Relaxed structures: Bi2CuSn

In Bi2CuSn at 0.5 GPa, every Bi atom was replaced by Ag or Au. Each began in the structure of Bi2CuSn, and the atoms and the lattice relaxed at 0.5 GPa within its symmetry.

Bi2CuSn (C2/m), at 0.5 GPa, relaxed in PBEsol (GPAW):
{"group": "C2/m", "cell": {"a": 5.673, "b": 4.038, "c": 8.994, "beta": 105.82}, "sites": [["Bi", "4i", 0.0402, 0, 0.296], ["Cu", "2d", 0, 0.5, 0.5], ["Sn", "2b", 0, 0.5, 0]]}

Bi2CuSn (C2/m), at 0.5 GPa, relaxed in PBE (CP2K):
{"group": "C2/m", "cell": {"a": 5.795, "b": 4.131, "c": 9.203, "beta": 106.16}, "sites": [["Bi", "4i", 0.0373, 0, 0.2966], ["Cu", "2d", 0, 0.5, 0.5], ["Sn", "2b", 0, 0.5, 0]]}

Ag2CuSn (C2/m), at 0.5 GPa, relaxed in PBEsol (GPAW):
{"group": "C2/m", "cell": {"a": 4.522, "b": 4.519, "c": 6.745, "beta": 90.1}, "sites": [["Ag", "4i", 0, 0, 0.2902], ["Cu", "2d", 0, 0.5, 0.5], ["Sn", "2b", 0, 0.5, 0]]}

Ag2CuSn (C2/m), at 0.5 GPa, relaxed in PBE (CP2K):
{"group": "C2/m", "cell": {"a": 4.595, "b": 4.585, "c": 7.044, "beta": 90.01}, "sites": [["Ag", "4i", 0.0001, 0, 0.2947], ["Cu", "2d", 0, 0.5, 0.5], ["Sn", "2b", 0, 0.5, 0]]}

Au2CuSn (C2/m), at 0.5 GPa, relaxed in PBEsol (GPAW) (doubtful):
{"group": "C2/m", "cell": {"a": 4.607, "b": 4.628, "c": 6.545, "beta": 90.08}, "sites": [["Au", "4i", 0.0017, 0, 0.7147], ["Cu", "2d", 0, 0.5, 0.5], ["Sn", "2b", 0, 0.5, 0]]}
